Relaxed structures: RbAgIn2Br8

Hydrostatic pressure was applied to RbAgIn2Br8. The atoms and the lattice relaxed at each pressure.

RbAgIn2Br8 (P-1), relaxed in PBE (SIESTA):
{"group": "P-1", "cell": {"a": 7.034, "b": 7.531, "c": 7.889, "alpha": 102.33, "beta": 96.86, "gamma": 90.24}, "sites": [["Ag", "1f", 0.5, 0, 0.5], ["Br", "2i", 0.1539, 0.2984, 0.8989], ["Br", "2i", 0.1707, 0.0937, 0.3293], ["Br", "2i", 0.3074, 0.7886, 0.8718], ["Br", "2i", 0.424, 0.6251, 0.3258], ["In", "1a", 0, 0, 0], ["In", "1e", 0.5, 0.5, 0], ["Rb", "1g", 0, 0.5, 0.5]]}

RbAgIn2Br8 (P-1), at 1 GPa, relaxed in r2SCAN (VASP):
{"group": "P-1", "cell": {"a": 6.846, "b": 7.319, "c": 7.402, "alpha": 100.63, "beta": 95.42, "gamma": 90.65}, "sites": [["Ag", "1f", 0.5, 0, 0.5], ["Br", "2i", 0.151, 0.3019, 0.8918], ["Br", "2i", 0.1701, 0.0948, 0.3348], ["Br", "2i", 0.3157, 0.7958, 0.8621], ["Br", "2i", 0.4081, 0.6273, 0.327], ["In", "1a", 0, 0, 0], ["In", "1e", 0.5, 0.5, 0], ["Rb", "1g", 0, 0.5, 0.5]]}

RbAgIn2Br8 (P-1), at 1 GPa, relaxed in PBEsol (VASP):
{"group": "P-1", "cell": {"a": 6.775, "b": 7.237, "c": 7.328, "alpha": 100.52, "beta": 95.52, "gamma": 90.68}, "sites": [["Ag", "1f", 0.5, 0, 0.5], ["Br", "2i", 0.1476, 0.3056, 0.892], ["Br", "2i", 0.1697, 0.0944, 0.3389], ["Br", "2i", 0.3173, 0.7973, 0.8589], ["Br", "2i", 0.4115, 0.6317, 0.3313], ["In", "1a", 0, 0, 0], ["In", "1e", 0.5, 0.5, 0], ["Rb", "1g", 0, 0.5, 0.5]]}

RbAgIn2Br8 (P-1), at 1 GPa, relaxed in PBE (SIESTA):
{"group": "P-1", "cell": {"a": 6.95, "b": 7.432, "c": 7.577, "alpha": 101.14, "beta": 95.54, "gamma": 90.51}, "sites": [["Ag", "1f", 0.5, 0, 0.5], ["Br", "2i", 0.1499, 0.3046, 0.8945], ["Br", "2i", 0.1646, 0.0925, 0.3369], ["Br", "2i", 0.3166, 0.7956, 0.8637], ["Br", "2i", 0.413, 0.6278, 0.3307], ["In", "1a", 0, 0, 0], ["In", "1e", 0.5, 0.5, 0], ["Rb", "1g", 0, 0.5, 0.5]]}

RbAgIn2Br8 (P-1), at 2 GPa, relaxed in r2SCAN (VASP):
{"group": "P-1", "cell": {"a": 6.8, "b": 7.247, "c": 7.26, "alpha": 100.09, "beta": 94.95, "gamma": 90.86}, "sites": [["Ag", "1f", 0.5, 0, 0.5], ["Br", "2i", 0.1485, 0.3056, 0.8899], ["Br", "2i", 0.1676, 0.0954, 0.3384], ["Br", "2i", 0.3202, 0.7999, 0.8584], ["Br", "2i", 0.4048, 0.6288, 0.3295], ["In", "1a", 0, 0, 0], ["In", "1e", 0.5, 0.5, 0], ["Rb", "1g", 0, 0.5, 0.5]]}

RbAgIn2Br8 (P-1), at 2 GPa, relaxed in PBEsol (VASP):
{"group": "P-1", "cell": {"a": 6.73, "b": 7.168, "c": 7.174, "alpha": 99.88, "beta": 94.95, "gamma": 90.9}, "sites": [["Ag", "1f", 0.5, 0, 0.5], ["Br", "2i", 0.1453, 0.3091, 0.8896], ["Br", "2i", 0.1671, 0.0951, 0.3426], ["Br", "2i", 0.322, 0.8017, 0.8544], ["Br", "2i", 0.4069, 0.6331, 0.3335], ["In", "1a", 0, 0, 0], ["In", "1e", 0.5, 0.5, 0], ["Rb", "1g", 0, 0.5, 0.5]]}

RbAgIn2Br8 (P-1), at 2 GPa, relaxed in PBE (SIESTA):
{"group": "P-1", "cell": {"a": 6.892, "b": 7.349, "c": 7.393, "alpha": 100.41, "beta": 94.91, "gamma": 90.74}, "sites": [["Ag", "1f", 0.5, 0, 0.5], ["Br", "2i", 0.1471, 0.3084, 0.8913], ["Br", "2i", 0.1625, 0.0937, 0.3411], ["Br", "2i", 0.3222, 0.8004, 0.8588], ["Br", "2i", 0.4075, 0.6295, 0.3334], ["In", "1a", 0, 0, 0], ["In", "1e", 0.5, 0.5, 0], ["Rb", "1g", 0, 0.5, 0.5]]}

RbAgIn2Br8 (P-1), at 4 GPa, relaxed in r2SCAN (VASP):
{"group": "P-1", "cell": {"a": 6.723, "b": 7.072, "c": 7.133, "alpha": 99.46, "beta": 91.16, "gamma": 94.4}, "sites": [["Ag", "1e", 0.5, 0.5, 0], ["Br", "2i", 0.1453, 0.887, 0.3102], ["Br", "2i", 0.165, 0.3429, 0.0972], ["Br", "2i", 0.3259, 0.8537, 0.8052], ["Br", "2i", 0.4003, 0.3327, 0.6308], ["In", "1a", 0, 0, 0], ["In", "1f", 0.5, 0, 0.5], ["Rb", "1g", 0, 0.5, 0.5]]}

RbAgIn2Br8 (P-1), at 4 GPa, relaxed in PBEsol (VASP):
{"group": "P-1", "cell": {"a": 6.648, "b": 6.986, "c": 7.063, "alpha": 99.19, "beta": 91.23, "gamma": 94.36}, "sites": [["Ag", "1e", 0.5, 0.5, 0], ["Br", "2i", 0.1419, 0.8863, 0.3134], ["Br", "2i", 0.1644, 0.347, 0.0976], ["Br", "2i", 0.3281, 0.8498, 0.8076], ["Br", "2i", 0.402, 0.3363, 0.6345], ["In", "1a", 0, 0, 0], ["In", "1f", 0.5, 0, 0.5], ["Rb", "1g", 0, 0.5, 0.5]]}

RbAgIn2Br8 (P-1), at 4 GPa, relaxed in PBE (SIESTA):
{"group": "P-1", "cell": {"a": 6.794, "b": 7.169, "c": 7.226, "alpha": 99.6, "beta": 91.07, "gamma": 94.27}, "sites": [["Ag", "1e", 0.5, 0.5, 0], ["Br", "2i", 0.1432, 0.8873, 0.3131], ["Br", "2i", 0.1606, 0.3459, 0.0967], ["Br", "2i", 0.329, 0.8535, 0.8068], ["Br", "2i", 0.4018, 0.3367, 0.6314], ["In", "1a", 0, 0, 0], ["In", "1f", 0.5, 0, 0.5], ["Rb", "1g", 0, 0.5, 0.5]]}
